Relaxed structures: BeTe

Biaxial strain was applied to BeTe in the (111) plane. Positive strain is tensile. The atoms and the rest of the lattice relaxed, so that the only stress is the imposed one.

BeTe (F-43m), -0.8% biaxial strain in the (111) plane, relaxed in HSE06:
{"group": "R3m", "cell": {"a": 3.949, "c": 9.781}, "sites": [["Be", "3a", 0, 0, 0.9996], ["Te", "3a", 0, 0, 0.7504]]}

BeTe (F-43m), -0.8% biaxial strain in the (111) plane, relaxed in PBEsol:
{"group": "R3m", "cell": {"a": 3.931, "c": 9.74}, "sites": [["Be", "3a", 0, 0, 0.0005], ["Te", "3a", 0, 0, 0.2495]]}

BeTe (F-43m), -0.8% biaxial strain in the (111) plane, relaxed in r2SCAN:
{"group": "R3m", "cell": {"a": 3.968, "c": 9.828}, "sites": [["Be", "3a", 0, 0, 0.9996], ["Te", "3a", 0, 0, 0.7504]]}

BeTe (F-43m), +0.8% biaxial strain in the (111) plane, relaxed in HSE06:
{"group": "R3m", "cell": {"a": 4.013, "c": 9.722}, "sites": [["Be", "3a", 0, 0, 0.9996], ["Te", "3a", 0, 0, 0.2504]]}

BeTe (F-43m), +0.8% biaxial strain in the (111) plane, relaxed in PBEsol:
{"group": "R3m", "cell": {"a": 3.995, "c": 9.675}, "sites": [["Be", "3a", 0, 0, 0.9995], ["Te", "3a", 0, 0, 0.2505]]}

BeTe (F-43m), +0.8% biaxial strain in the (111) plane, relaxed in r2SCAN:
{"group": "R3m", "cell": {"a": 4.032, "c": 9.769}, "sites": [["Be", "3a", 0, 0, 0.9996], ["Te", "3a", 0, 0, 0.2504]]}

BeTe (F-43m), +1.6% biaxial strain in the (111) plane, relaxed in HSE06:
{"group": "R3m", "cell": {"a": 4.045, "c": 9.693}, "sites": [["Be", "3a", 0, 0, 0.0008], ["Te", "3a", 0, 0, 0.7492]]}

BeTe (F-43m), +1.6% biaxial strain in the (111) plane, relaxed in PBEsol:
{"group": "R3m", "cell": {"a": 4.026, "c": 9.644}, "sites": [["Be", "3a", 0, 0, 0.9991], ["Te", "3a", 0, 0, 0.2509]]}

BeTe (F-43m), +1.6% biaxial strain in the (111) plane, relaxed in r2SCAN:
{"group": "R3m", "cell": {"a": 4.064, "c": 9.74}, "sites": [["Be", "3a", 0, 0, 0.9992], ["Te", "3a", 0, 0, 0.2508]]}

BeTe (F-43m), +1.6% biaxial strain in the (111) plane, other dimensions held, relaxed in HSE06:
{"group": "R3m", "cell": {"a": 4.045, "c": 9.751}, "sites": [["Be", "3a", 0, 0, 0.0006], ["Te", "3a", 0, 0, 0.7494]]}

BeTe (F-43m), +1.6% biaxial strain in the (111) plane, other dimensions held, relaxed in PBEsol:
{"group": "R3m", "cell": {"a": 4.026, "c": 9.707}, "sites": [["Be", "3a", 0, 0, 0.9994], ["Te", "3a", 0, 0, 0.2506]]}

BeTe (F-43m), +1.6% biaxial strain in the (111) plane, other dimensions held, relaxed in r2SCAN:
{"group": "R3m", "cell": {"a": 4.064, "c": 9.798}, "sites": [["Be", "3a", 0, 0, 0.9995], ["Te", "3a", 0, 0, 0.2505]]}
